Crystal record: MnCo2Fe9 (P4/mmm)

MnCo2Fe9 was derived from MnCo2Ni9 (P4/mmm) by replacing Ni by Fe.

Method
Our DFT code relaxed the cell in PBEsol, with our DFT code's soft PAW datasets, plane waves to 420 eV, Gaussian smearing of 0.1 eV. A copy was also relaxed with the machine-learned potential PET-OMat-S and r2SCAN (our DFT code).

Computing times, on virtual CPUs of a shared AMD EPYC server
Method | k-points | One run
PBEsol (our DFT code) | 8×8×3 | 65 s on 1 CPU
r2SCAN (our DFT code) | 8×8×3 | 94 s on 1 CPU
HSE06 (our DFT code) | 8×8×3 | 2.1 min on 16 CPUs
HSE03 (our DFT code) | 8×8×3 | 63 s on 16 CPUs
PET-OMat-S | n/a | under 1 s on 1 CPU
PBEsol+DMFT (w2dynamics) | 10×10×4 | not given
One run is the wall time to compute the 12-atom cell from scratch, at fixed geometry with those k-points, plus any analysis of its bands, orbitals and charges, which differs between methods. DMFT's k-points and times are for primitive cells, which can have fewer atoms, and one run covers its bands and all the iterations of its loop.

The formation energy's elemental references include antiferromagnetic fcc Mn. The density of states is a broadened average over interpolated bands, and can be 20% or more from the value at the Fermi level itself. The spins were started parallel, and another order may lie lower.

Structure
The crystal is tetragonal (P4/mmm). Its primitive cell in extended XYZ format, in Å:
12
Lattice="3.4379 0 0 0 3.4379 0 0 0 10.3748" pbc="T T T"
Mn 0 0 0
Co 0 0 3.497
Co 0 0 6.877
Fe 1.719 1.719 0
Fe 0 1.719 5.187
Fe 1.719 0 5.187
Fe 1.719 1.719 3.435
Fe 1.719 1.719 6.94
Fe 0 1.719 1.72
Fe 0 1.719 8.655
Fe 1.719 0 1.72
Fe 1.719 0 8.655

Properties
Property | Method and value
Formation energy (eV/atom) | PET-OMat-S gives 0.074
Spin moment per atom (μB) | r2SCAN gives 2.69
Volume per atom (Å³) | PET-OMat-S gives 10.70
Bulk modulus (GPa) | PET-OMat-S gives 36
Density of states within 0.4 eV of E_F (states/eV per atom) | r2SCAN gives 0.67

The force field MEAM disagrees on the bulk modulus, giving 185 GPa. TM in the program VASP has no result, as it failed a test of convergence. Dynamical mean-field theory (PBEsol+DMFT in w2dynamics; U = 7.3 eV and J = 0.88 eV on Co d; U = 6.6 eV and J = 0.82 eV on Fe d; U = 6 eV and J = 0.76 eV on Mn d) describes the paramagnet at 600 K. Such results depend on U and J. The paramagnet is a Fermi liquid. It has a mass enhancement of 2.0 and unscreened d moments of up to 0.9 μB.

Stability
At 0 K, PBEsol finds no imaginary vibration at the zone centre, though r2SCAN finds it unstable against strain. In PBEsol it is unstable against its elements.